Tetragonal Ta2V2WCr from first principles

This crystal was modelled from Ta4WCr (P4/mmm) by replacing 50% of the Ta by V in an ordered pattern.

How was it computed?
Our DFT code relaxed the cell in r2SCAN, with our DFT code's soft PAW datasets, plane waves to 500 eV, Gaussian smearing of 0.1 eV. A copy was also relaxed with the hybrid HSE06 (our DFT code), PBEsol (our DFT code) and the machine-learned potential PET-OMat-S.

Computing times, on virtual CPUs of a shared AMD EPYC server
Method | k-points | One run
r2SCAN (our DFT code) | 12×12×4 | 49 s on 1 CPU
r2SCAN (VASP) | 12×12×4 | not given
PBEsol (our DFT code) | 12×12×4 | 40 s on 1 CPU
r2SCAN+rVV10 (our DFT code) | 12×12×4 | 41 s on 1 CPU
HSE06 (our DFT code) | 10×10×3 | 47 s on 4 CPUs
HISS (our DFT code) | 10×10×3 | 75 s on 4 CPUs
PET-OMat-S | n/a | under 1 s on 1 CPU
One run is the wall time to compute the 6-atom cell from scratch, at fixed geometry with those k-points, plus any analysis of its bands, orbitals and charges, which differs between methods.

The properties listed below are for a state with no moment on Cr. HSE06 tends to make a metal's bands too wide and its moments too large, so a GGA is often nearer to measurement. The density of states is a broadened average over interpolated bands, and can be 20% or more from the value at the Fermi level itself.

Where are the atoms?
The crystal is tetragonal, P4mm (No. 99), with a = 3.090 Å, c = 9.409 Å. Its sites are Cr 1b (1/2, 1/2, 0.508); Ta 1a (0, 0, 0.342), 1b (1/2, 1/2, 0.828); V 1a (0, 0, 0.650), 1b (1/2, 1/2, 0.163); W 1a (0, 0, 0.009).

What does the calculation predict?
Property | Method and value
Formation energy (eV/atom) | r2SCAN gives 0.028, HSE06 gives 0.135, PBEsol gives −0.011, PET-OMat-S gives −0.013
Volume per atom (Å³) | r2SCAN gives 14.98, HSE06 gives 14.89, PBEsol gives 14.67, PET-OMat-S gives 15.20
Bulk modulus (GPa) | PBEsol gives 228, PET-OMat-S gives 202
Density of states at E_F (states/eV per atom) | r2SCAN gives 1.11, HSE06 gives 0.88, PBEsol gives 1.12
Highest phonon at Γ (cm⁻¹) | r2SCAN gives 300, HSE06 gives 328, PBEsol gives 297, PET-OMat-S gives 292

It has no band gap in r2SCAN. It has none in HSE06 or HISS either.

What is known of its stability?
At 0 K, r2SCAN finds no imaginary vibration at the zone centre, though HSE06 finds it unstable, with imaginary vibration at the zone centre (down to 35i cm⁻¹). In r2SCAN it is unstable against its elements.